Relaxed structures: CuGaSeTe

Films of CuGaSeTe with (010) faces were cut to different thicknesses. Each has the bulk's composition, and bare surfaces. Indices refer to the conventional cell of the ordered crystal (Cc). On the tetragonal axes of the simpler crystal in which Cu and Ga aren't told apart, (010) is of the type {110}. The in-plane lattice was held at the bulk's, and all atoms relaxed.

CuGaSeTe (Cc), relaxed in PBEsol (GPAW):
{"group": "Cc", "cell": {"a": 8.185, "b": 8.185, "c": 7.041, "beta": 125.0}, "sites": [["Cu", "4a", 0.1369, 0.1375, 0.9997], ["Ga", "4a", 0.1136, 0.3847, 0.5002], ["Se", "4a", 0.494, 0.1295, 0.2507], ["Te", "4a", 0.0055, 0.1178, 0.2493]]}

The (010) surface of CuGaSeTe (Cc), 4.1 Å film, relaxed in PBEsol (GPAW):
8
Lattice="7.1037 -0.0033 0 -2.3223 6.6467 0 0 0 15.2119" pbc="T T F"
Se 2.189 4.945 6.285
Te 6.544 1.471 6.469
Ga 1.459 2.918 7.25
Cu 4.118 5.612 7.401
Cu 0.566 5.613 7.811
Ga 5.01 2.917 7.962
Te 2.992 1.473 8.743
Se -1.363 4.947 8.927

The (010) surface of CuGaSeTe (Cc), 8.2 Å film, relaxed in PBEsol (GPAW):
16
Lattice="7.1037 -0.0033 0 -2.3223 6.6467 0 0 0 19.3001" pbc="T T F"
Se 1.921 5.048 6.24
Te 6.505 1.656 6.472
Ga 1.558 2.946 7.19
Cu 3.875 5.876 7.18
Cu 0.803 5.482 8.306
Se -1.602 4.961 8.598
Ga 5.442 2.487 8.708
Te 3.015 1.439 8.755
Te 1.854 4.762 10.545
Ga 4.281 5.81 10.592
Se -0.441 1.638 10.703
Cu 1.964 2.158 10.994
Cu 5.037 2.553 12.12
Ga 0.397 6.269 12.11
Te 5.344 4.98 12.828
Se 3.082 1.725 13.06

The (010) surface of CuGaSeTe (Cc), 12.3 Å film, relaxed in PBEsol (GPAW):
24
Lattice="7.1037 -0.0033 0 -2.3223 6.6467 0 0 0 23.3883" pbc="T T F"
Se 1.907 5.087 6.277
Te 6.472 1.668 6.461
Ga 1.529 2.957 7.151
Cu 3.874 5.894 7.215
Cu 0.772 5.541 8.32
Se -1.596 4.969 8.619
Te 2.966 1.472 8.714
Ga 5.387 2.492 8.686
Te 1.864 4.897 10.572
Ga 4.326 5.847 10.612
Se -0.537 1.665 10.7
Cu 1.758 2.356 10.772
Cu 5.31 2.354 12.616
Se 3.014 1.663 12.688
Te -1.687 4.898 12.816
Ga 0.774 5.849 12.776
Te 6.518 1.47 14.675
Ga 1.835 2.494 14.702
Se 1.956 4.967 14.769
Cu 4.324 5.54 15.068
Ga 5.081 2.955 16.238
Cu 0.322 5.896 16.173
Te 2.92 1.67 16.928
Se -1.645 5.089 17.112
